Relaxed structures: BaNi2Si

One point defect at a time was put into BaNi2Si: Si vacancy; Ni vacancy. The perfect cell has 32 atoms. Its lattice was held, and the atoms relaxed.

A neutral Si vacancy in BaNi2Si (P63/mmc), 32-atom cell, relaxed in r2SCAN:
{"group": "P-3m1", "cell": {"a": 8.086, "c": 11.145}, "sites": [["Ba", "2d", "1/3", "2/3", 0.7466], ["Ba", "6i", 0.1656, 0.3311, 0.2496], ["Ni", "2d", "1/3", "2/3", 0.0257], ["Ni", "2d", "1/3", "2/3", 0.4678], ["Ni", "6i", 0.1655, 0.3311, 0.9737], ["Ni", "6i", 0.1668, 0.3337, 0.5291], ["Si", "1b", 0, 0, 0.5], ["Si", "3e", 0, 0.5, 0], ["Si", "3f", 0, 0.5, 0.5]]}

A neutral Si vacancy in BaNi2Si (P63/mmc), 32-atom cell, relaxed in PBEsol:
{"group": "P-3m1", "cell": {"a": 8.04, "c": 10.973}, "sites": [["Ba", "2d", "1/3", "2/3", 0.7469], ["Ba", "6i", 0.1656, 0.3312, 0.2494], ["Ni", "2d", "1/3", "2/3", 0.0271], ["Ni", "2d", "1/3", "2/3", 0.4664], ["Ni", "6i", 0.1652, 0.3303, 0.9723], ["Ni", "6i", 0.1668, 0.3337, 0.5303], ["Si", "1b", 0, 0, 0.5], ["Si", "3e", 0, 0.5, 0], ["Si", "3f", 0, 0.5, 0.5]]}

A neutral Ni vacancy in BaNi2Si (P63/mmc), 32-atom cell, relaxed in r2SCAN:
{"group": "P3m1", "cell": {"a": 8.086, "c": 11.145}, "sites": [["Ba", "1a", 0, 0, 0.2652], ["Ba", "1c", "2/3", "1/3", 0.7464], ["Ba", "3d", 0.0026, 0.5013, 0.2474], ["Ba", "3d", 0.1659, 0.3317, 0.7529], ["Ni", "1a", 0, 0, 0.9734], ["Ni", "1c", "2/3", "1/3", 0.0289], ["Ni", "1c", "2/3", "1/3", 0.4586], ["Ni", "3d", 0.0017, 0.5008, 0.5289], ["Ni", "3d", 0.1632, 0.3264, 0.4773], ["Ni", "3d", 0.167, 0.334, 0.0293], ["Ni", "3d", 0.5001, 0.0003, 0.968], ["Si", "1b", "1/3", "2/3", 0.5123], ["Si", "1b", "1/3", "2/3", 0.9976], ["Si", "3d", 0.3334, 0.1667, 0.0004], ["Si", "3d", 0.3425, 0.1713, 0.4913]]}

A neutral Ni vacancy in BaNi2Si (P63/mmc), 32-atom cell, relaxed in PBEsol:
{"group": "P3m1", "cell": {"a": 8.04, "c": 10.973}, "sites": [["Ba", "1a", 0, 0, 0.2637], ["Ba", "1c", "2/3", "1/3", 0.7467], ["Ba", "3d", 0.0027, 0.5013, 0.2476], ["Ba", "3d", 0.1659, 0.3318, 0.7528], ["Ni", "1a", 0, 0, 0.9719], ["Ni", "1c", "2/3", "1/3", 0.031], ["Ni", "1c", "2/3", "1/3", 0.4582], ["Ni", "3d", 0.0012, 0.5006, 0.5301], ["Ni", "3d", 0.1628, 0.3256, 0.4761], ["Ni", "3d", 0.167, 0.334, 0.031], ["Ni", "3d", 0.5002, 0.0004, 0.9666], ["Si", "1b", "1/3", "2/3", 0.5119], ["Si", "1b", "1/3", "2/3", 0.9977], ["Si", "3d", 0.3334, 0.1667, 0.0005], ["Si", "3d", 0.341, 0.1705, 0.4912]]}
